Relaxed structures: PdNiSi

Films of PdNiSi with (10-10) faces were cut to different thicknesses. Each has the bulk's composition, and bare surfaces. Indices refer to the conventional cell of the ordered crystal (P-62m). The in-plane lattice was held at the bulk's, and all atoms relaxed.

The (10-10) surface of PdNiSi (P-62m), 10.6 Å film, relaxed in PBE:
18
Lattice="6.1509 0 0 0 3.5082 0 0 0 22.568" pbc="T T F"
Pd 1.606 1.754 6.64
Si 6.124 0 6.892
Ni 3.881 0 7.308
Si 3.1 1.754 8.574
Pd 5.553 1.754 8.63
Ni 1.563 0 8.666
Ni 3.9 0 9.973
Si 0.042 0 10.407
Pd 1.911 1.754 10.758
Pd 4.986 1.754 11.81
Si 3.117 0 12.161
Ni 0.824 0 12.595
Ni 4.639 0 13.902
Pd 2.477 1.754 13.938
Si 0.025 1.754 13.994
Ni 0.806 0 15.26
Si 3.049 0 15.676
Pd 4.681 1.754 15.928

The (10-10) surface of PdNiSi (P-62m), 15.9 Å film, relaxed in PBE:
27
Lattice="6.1509 0 0 0 3.5082 0 0 0 27.8763" pbc="T T F"
Pd 1.582 1.754 6.635
Si 6.101 0 6.887
Ni 3.859 0 7.297
Si 3.08 1.754 8.569
Pd 5.53 1.754 8.627
Ni 1.544 0 8.657
Ni 3.879 0 9.966
Si 0.025 0 10.401
Pd 1.889 1.754 10.75
Pd 4.964 1.754 11.803
Si 3.114 0 12.165
Ni 0.822 0 12.592
Ni 4.635 0 13.938
Si 0.041 1.754 13.938
Pd 2.509 1.754 13.938
Ni 0.822 0 15.284
Si 3.114 0 15.712
Pd 4.964 1.754 16.073
Pd 1.889 1.754 17.127
Si 0.025 0 17.475
Ni 3.879 0 17.91
Ni 1.544 0 19.219
Pd 5.53 1.754 19.249
Si 3.08 1.754 19.307
Ni 3.859 0 20.58
Si 6.101 0 20.99
Pd 1.582 1.754 21.242

The (10-10) surface of PdNiSi (P-62m), 21.2 Å film, relaxed in PBE:
36
Lattice="6.1509 0 0 0 3.5082 0 0 0 33.1846" pbc="T T F"
Pd 1.571 1.754 6.626
Si 6.088 0 6.878
Ni 3.845 0 7.289
Ni 1.53 0 8.647
Si 3.067 1.754 8.561
Pd 5.517 1.754 8.618
Ni 3.866 0 9.957
Si 0.013 0 10.394
Pd 1.877 1.754 10.74
Pd 4.952 1.754 11.794
Si 3.104 0 12.159
Ni 0.812 0 12.582
Ni 4.626 0 13.928
Si 0.033 1.754 13.932
Pd 2.498 1.754 13.934
Ni 0.816 0 15.277
Si 3.112 0 15.707
Pd 4.956 1.754 16.064
Pd 1.88 1.754 17.121
Si 0.037 0 17.478
Ni 3.892 0 17.907
Ni 1.551 0 19.256
Si 3.109 1.754 19.253
Pd 5.574 1.754 19.251
Ni 3.887 0 20.603
Si 0.028 0 21.025
Pd 1.877 1.754 21.39
Pd 4.952 1.754 22.444
Si 3.089 0 22.791
Ni 0.791 0 23.227
Ni 4.605 0 24.537
Pd 2.442 1.754 24.566
Si 6.142 1.754 24.623
Ni 0.769 0 25.896
Si 3.013 0 26.307
Pd 4.646 1.754 26.559
